Relaxed structures: Na2TaNbO6

In Na2TaNbO6, one Na atom in 6 (site 2 of 2) was replaced by Mg, Zn or Pb. All runs used one cell of 30 atoms, in which the atoms and the lattice relaxed.

Mg substituting for Na (site 2 of 2) in Na2TaNbO6 (R3), 1 in 6, spin-polarized, relaxed in PBE (VASP):
30
Lattice="-2.7412 4.7479 0 2.7412 4.7479 0 0 0 -13.8652" pbc="T T T"
Ta 0 0 -13.846
Na 0 6.331 -12.79
O 0.378 1.541 -12.486
O -1.596 3.65 -12.486
O 1.218 4.305 -12.486
Nb 0 3.165 -11.417
Mg 0 0 -10.845
O -0.657 4.751 -10.282
O 1.696 6.551 -10.282
O -1.039 7.689 -10.282
Ta 0 6.331 -9.118
O 1.153 5.215 -7.984
O -1.543 5.89 -7.984
O 0.39 7.887 -7.984
Na 0 3.165 -7.937
Nb 0 0 -6.859
Na 0 6.331 -5.774
O -0.348 1.578 -5.679
O 1.549 3.658 -5.679
O -1.201 4.26 -5.679
Ta 0 3.165 -4.56
Na 0 0 -3.553
O 1.191 2.072 -3.344
O -1.542 2.681 -3.344
O 0.352 4.743 -3.344
Nb 0 6.331 -2.27
Na 0 3.165 -1.263
O -1.177 5.223 -1.002
O 1.547 5.865 -1.002
O -0.37 7.904 -1.002

Zn substituting for Na (site 2 of 2) in Na2TaNbO6 (R3), 1 in 6, spin-polarized, relaxed in PBE (VASP):
30
Lattice="-2.7439 4.7525 0 2.7439 4.7525 0 0 0 -13.8356" pbc="T T T"
Ta 0 0 -13.782
Na 0 6.337 -12.696
O 0.388 1.604 -12.589
O -1.549 3.615 -12.589
O 1.161 4.286 -12.589
Nb 0 3.168 -11.516
O -0.698 4.763 -10.302
O 1.712 6.519 -10.302
O -1.014 7.728 -10.302
Zn 0 0 -10.184
Ta 0 6.337 -9.123
O 1.168 5.212 -8.028
O -1.558 5.887 -8.028
O 0.39 7.911 -8.028
Na 0 3.168 -7.889
Nb 0 0 -6.807
O -0.352 1.584 -5.713
O 1.548 3.656 -5.713
O -1.196 4.265 -5.713
Na 0 6.337 -5.627
Ta 0 3.168 -4.522
Na 0 0 -3.354
O 1.197 2.074 -3.386
O -1.546 2.679 -3.386
O 0.349 4.752 -3.386
Nb 0 6.337 -2.234
Na 0 3.168 -1.155
O -1.197 5.24 -1.057
O 1.549 5.848 -1.057
O -0.352 7.922 -1.057

Pb substituting for Na (site 2 of 2) in Na2TaNbO6 (R3), 1 in 6, spin-polarized, relaxed in PBE (VASP):
30
Lattice="-2.8027 4.8544 0 2.8027 4.8544 0 0 0 -13.799" pbc="T T T"
O 0.275 1.611 -12.572
O -1.545 3.81 -12.572
O 1.27 4.287 -12.572
Na 0 6.472 -12.621
Nb 0 3.236 -11.491
Pb 0 0 -10.254
O -0.22 4.856 -10.274
O 1.51 7.09 -10.274
O -1.29 7.472 -10.274
Ta 0 6.472 -9.06
O 1.269 5.417 -7.976
O -1.549 5.902 -7.976
O 0.28 8.099 -7.976
Na 0 3.236 -7.92
Nb 0 0 -6.733
O -0.291 1.617 -5.667
O 1.548 3.794 -5.667
O -1.257 4.298 -5.667
Na 0 6.472 -5.603
Ta 0 3.236 -4.493
Na 0 0 -3.358
O 1.256 2.177 -3.374
O -1.545 2.679 -3.374
O 0.29 4.853 -3.374
Nb 0 6.472 -2.245
Na 0 3.236 -1.144
O -1.257 5.409 -1.08
O 1.549 5.916 -1.08
O -0.292 8.093 -1.08
Ta 0 0 -0.001
